Relaxed structures: Ga3PAs2

In Ga3PAs2, a fraction x of the Ga atoms was replaced by In. Every composition used one cell of 6 atoms with 3 of these sites, and the atoms and the lattice relaxed.

InGa2PAs2 (Imm2), relaxed in PBE:
{"group": "Imm2", "cell": {"a": 4.113, "b": 12.291, "c": 5.821}, "sites": [["As", "4d", 0, 0.1739, 0.7374], ["Ga", "4d", 0, 0.3358, 0.9946], ["In", "2a", 0, 0, 0.011], ["P", "2b", 0, 0.5, 0.7752]]}

In3PAs2 (Imm2), relaxed in PBE:
{"group": "Imm2", "cell": {"a": 4.321, "b": 12.965, "c": 6.106}, "sites": [["As", "4d", 0, 0.1661, 0.7508], ["In", "2a", 0, 0, 0.0102], ["In", "4d", 0, 0.3376, 0.9948], ["P", "2b", 0, 0.5, 0.7486]]}
